Relaxed structures: AgCuHgSnTe4

In AgCuHgSnTe4, one Cu atom in 5 was replaced by Mg or Pd. All runs used one cell of 40 atoms, in which the atoms and the lattice relaxed.

AgCuHgSnTe4 (I-4), relaxed in SG4 (VASP):
{"group": "I-4", "cell": {"a": 6.344, "c": 12.341}, "sites": [["Ag", "2a", 0, 0, 0], ["Cu", "2b", 0, 0, 0.5], ["Hg", "2d", 0, 0.5, 0.75], ["Sn", "2c", 0, 0.5, 0.25], ["Te", "8g", 0.2359, 0.2385, 0.3884]]}

AgCuHgSnTe4 (I-4), relaxed in HSE06 (VASP):
{"group": "I-4", "cell": {"a": 6.363, "c": 12.55}, "sites": [["Ag", "2a", 0, 0, 0], ["Cu", "2b", 0, 0, 0.5], ["Hg", "2d", 0, 0.5, 0.75], ["Sn", "2c", 0, 0.5, 0.25], ["Te", "8g", 0.2314, 0.2445, 0.3835]]}

AgCuHgSnTe4 (I-4), relaxed in optB88-vdW (CP2K):
{"group": "I-4", "cell": {"a": 6.538, "c": 12.695}, "sites": [["Ag", "2a", 0, 0, 0], ["Cu", "2b", 0, 0, 0.5], ["Hg", "2d", 0, 0.5, 0.75], ["Sn", "2c", 0, 0.5, 0.25], ["Te", "8g", 0.2339, 0.2394, 0.3876]]}

Mg substituting for Cu in AgCuHgSnTe4 (I-4), 1 in 5, relaxed in r2SCAN (our DFT code):
{"group": "I-4", "cell": {"a": 14.422, "c": 12.573}, "sites": [["Ag", "2a", 0, 0, 0], ["Ag", "8g", 0.0996, 0.3018, 0.5038], ["Cu", "8g", 0.0998, 0.3005, 0.0003], ["Hg", "2c", 0, 0.5, 0.25], ["Hg", "8g", 0.0979, 0.7915, 0.7584], ["Mg", "2b", 0, 0, 0.5], ["Sn", "2d", 0, 0.5, 0.75], ["Sn", "8g", 0.1027, 0.7981, 0.2455], ["Te", "8g", 0.042, 0.6531, 0.112], ["Te", "8g", 0.0501, 0.1515, 0.3741], ["Te", "8g", 0.055, 0.1579, 0.8895], ["Te", "8g", 0.0584, 0.6448, 0.6138], ["Te", "8g", 0.2429, 0.2565, 0.1115]]}

Mg substituting for Cu in AgCuHgSnTe4 (I-4), 1 in 5, relaxed in PBEsol (our DFT code):
{"group": "I-4", "cell": {"a": 14.277, "c": 12.448}, "sites": [["Ag", "2a", 0, 0, 0], ["Ag", "8g", 0.0994, 0.3022, 0.5039], ["Cu", "8g", 0.1002, 0.3006, 0.0004], ["Hg", "2c", 0, 0.5, 0.25], ["Hg", "8g", 0.0981, 0.7928, 0.7576], ["Mg", "2b", 0, 0, 0.5], ["Sn", "2d", 0, 0.5, 0.75], ["Sn", "8g", 0.1032, 0.7979, 0.2449], ["Te", "8g", 0.0419, 0.6516, 0.1102], ["Te", "8g", 0.0514, 0.1532, 0.375], ["Te", "8g", 0.0535, 0.1578, 0.8913], ["Te", "8g", 0.0584, 0.6462, 0.6125], ["Te", "8g", 0.2434, 0.2551, 0.1098]]}

Mg substituting for Cu in AgCuHgSnTe4 (I-4), 1 in 5, relaxed in SG4 (VASP):
{"group": "I-4", "cell": {"a": 14.277, "c": 12.413}, "sites": [["Ag", "2a", 0, 0, 0], ["Ag", "8g", 0.0993, 0.3019, 0.5041], ["Cu", "8g", 0.0999, 0.3005, 0.0005], ["Hg", "2c", 0, 0.5, 0.25], ["Hg", "8g", 0.098, 0.7925, 0.7579], ["Mg", "2b", 0, 0, 0.5], ["Sn", "2d", 0, 0.5, 0.75], ["Sn", "8g", 0.1032, 0.7979, 0.2449], ["Te", "8g", 0.0424, 0.6517, 0.11], ["Te", "8g", 0.0514, 0.1531, 0.3748], ["Te", "8g", 0.0537, 0.1576, 0.8915], ["Te", "8g", 0.0583, 0.646, 0.6124], ["Te", "8g", 0.2434, 0.2554, 0.1096]]}

Mg substituting for Cu in AgCuHgSnTe4 (I-4), 1 in 5, relaxed in r2SCAN+rVV10 (our DFT code):
{"group": "I-4", "cell": {"a": 14.337, "c": 12.482}, "sites": [["Ag", "2a", 0, 0, 0], ["Ag", "8g", 0.0994, 0.3015, 0.504], ["Cu", "8g", 0.0997, 0.3006, 0.0005], ["Hg", "2c", 0, 0.5, 0.25], ["Hg", "8g", 0.0979, 0.7913, 0.7588], ["Mg", "2b", 0, 0, 0.5], ["Sn", "2d", 0, 0.5, 0.75], ["Sn", "8g", 0.1027, 0.7981, 0.2452], ["Te", "8g", 0.0422, 0.6526, 0.1115], ["Te", "8g", 0.0507, 0.1515, 0.3739], ["Te", "8g", 0.0547, 0.1579, 0.89], ["Te", "8g", 0.0586, 0.6451, 0.6136], ["Te", "8g", 0.243, 0.2565, 0.1111]]}

Mg substituting for Cu in AgCuHgSnTe4 (I-4), 1 in 5, relaxed in HSE06 (VASP):
{"group": "I-4", "cell": {"a": 14.359, "c": 12.616}, "sites": [["Ag", "2a", 0, 0, 0], ["Ag", "8g", 0.0999, 0.2993, 0.503], ["Cu", "8g", 0.0988, 0.3013, 0.0011], ["Hg", "2c", 0, 0.5, 0.25], ["Hg", "8g", 0.0975, 0.7901, 0.7589], ["Mg", "2b", 0, 0, 0.5], ["Sn", "2d", 0, 0.5, 0.75], ["Sn", "8g", 0.1029, 0.7986, 0.2454], ["Te", "8g", 0.0449, 0.6537, 0.1146], ["Te", "8g", 0.0486, 0.1502, 0.3724], ["Te", "8g", 0.0558, 0.1569, 0.8872], ["Te", "8g", 0.0563, 0.6439, 0.6156], ["Te", "8g", 0.2423, 0.7436, 0.3857]]}

Pd substituting for Cu in AgCuHgSnTe4 (I-4), 1 in 5, relaxed in r2SCAN (our DFT code):
{"group": "I-4", "cell": {"a": 14.323, "c": 12.552}, "sites": [["Ag", "2a", 0, 0, 0], ["Ag", "8g", 0.0983, 0.2987, 0.5002], ["Cu", "8g", 0.1008, 0.3016, 0.9993], ["Hg", "2c", 0, 0.5, 0.25], ["Hg", "8g", 0.1013, 0.8006, 0.7549], ["Pd", "2b", 0, 0, 0.5], ["Sn", "2d", 0, 0.5, 0.75], ["Sn", "8g", 0.0986, 0.7981, 0.2476], ["Te", "8g", 0.0424, 0.6524, 0.1108], ["Te", "8g", 0.0467, 0.1436, 0.3826], ["Te", "8g", 0.056, 0.1578, 0.8872], ["Te", "8g", 0.0577, 0.6467, 0.6161], ["Te", "8g", 0.2427, 0.7437, 0.3875]]}

Pd substituting for Cu in AgCuHgSnTe4 (I-4), 1 in 5, relaxed in PBEsol (our DFT code):
{"group": "I-4", "cell": {"a": 14.194, "c": 12.404}, "sites": [["Ag", "2a", 0, 0, 0], ["Ag", "8g", 0.0989, 0.2992, 0.5003], ["Cu", "8g", 0.1007, 0.3017, 0.9996], ["Hg", "2c", 0, 0.5, 0.25], ["Hg", "8g", 0.1006, 0.7996, 0.7545], ["Pd", "2b", 0, 0, 0.5], ["Sn", "2d", 0, 0.5, 0.75], ["Sn", "8g", 0.0987, 0.7988, 0.2481], ["Te", "8g", 0.0424, 0.6515, 0.1098], ["Te", "8g", 0.049, 0.1438, 0.385], ["Te", "8g", 0.0541, 0.158, 0.8892], ["Te", "8g", 0.0575, 0.6482, 0.6134], ["Te", "8g", 0.2437, 0.2555, 0.1108]]}

Pd substituting for Cu in AgCuHgSnTe4 (I-4), 1 in 5, relaxed in SG4 (VASP):
{"group": "I-4", "cell": {"a": 14.195, "c": 12.368}, "sites": [["Ag", "2a", 0, 0, 0], ["Ag", "8g", 0.0988, 0.299, 0.5004], ["Cu", "8g", 0.1006, 0.3017, 0.9996], ["Hg", "2c", 0, 0.5, 0.25], ["Hg", "8g", 0.1007, 0.7996, 0.7548], ["Pd", "2b", 0, 0, 0.5], ["Sn", "2d", 0, 0.5, 0.75], ["Sn", "8g", 0.0985, 0.7988, 0.2481], ["Te", "8g", 0.0426, 0.6516, 0.1096], ["Te", "8g", 0.0489, 0.1438, 0.3851], ["Te", "8g", 0.0543, 0.1578, 0.8894], ["Te", "8g", 0.0574, 0.648, 0.6134], ["Te", "8g", 0.2439, 0.2558, 0.1106]]}

Pd substituting for Cu in AgCuHgSnTe4 (I-4), 1 in 5, relaxed in r2SCAN+rVV10 (our DFT code):
{"group": "I-4", "cell": {"a": 14.238, "c": 12.458}, "sites": [["Ag", "2a", 0, 0, 0], ["Ag", "8g", 0.0982, 0.2988, 0.5004], ["Cu", "8g", 0.1009, 0.3018, 0.9992], ["Hg", "2c", 0, 0.5, 0.25], ["Hg", "8g", 0.1014, 0.8005, 0.7555], ["Pd", "2b", 0, 0, 0.5], ["Sn", "2d", 0, 0.5, 0.75], ["Sn", "8g", 0.0983, 0.7981, 0.2475], ["Te", "8g", 0.0423, 0.6521, 0.1103], ["Te", "8g", 0.0473, 0.1437, 0.3828], ["Te", "8g", 0.0558, 0.1579, 0.8877], ["Te", "8g", 0.0578, 0.6473, 0.616], ["Te", "8g", 0.2427, 0.7439, 0.3881]]}

Pd substituting for Cu in AgCuHgSnTe4 (I-4), 1 in 5, relaxed in optB88-vdW (CP2K):
{"group": "I-4", "cell": {"a": 14.618, "c": 12.761}, "sites": [["Ag", "2a", 0, 0, 0], ["Ag", "8g", 0.0989, 0.2972, 0.5009], ["Cu", "8g", 0.0995, 0.3022, 0.0001], ["Hg", "2c", 0, 0.5, 0.25], ["Hg", "8g", 0.1005, 0.7988, 0.7552], ["Pd", "2b", 0, 0, 0.5], ["Sn", "2d", 0, 0.5, 0.75], ["Sn", "8g", 0.0991, 0.7984, 0.2471], ["Te", "8g", 0.0438, 0.6517, 0.11], ["Te", "8g", 0.0475, 0.1428, 0.3828], ["Te", "8g", 0.0552, 0.1581, 0.889], ["Te", "8g", 0.0573, 0.647, 0.6141], ["Te", "8g", 0.2428, 0.743, 0.3885]]}
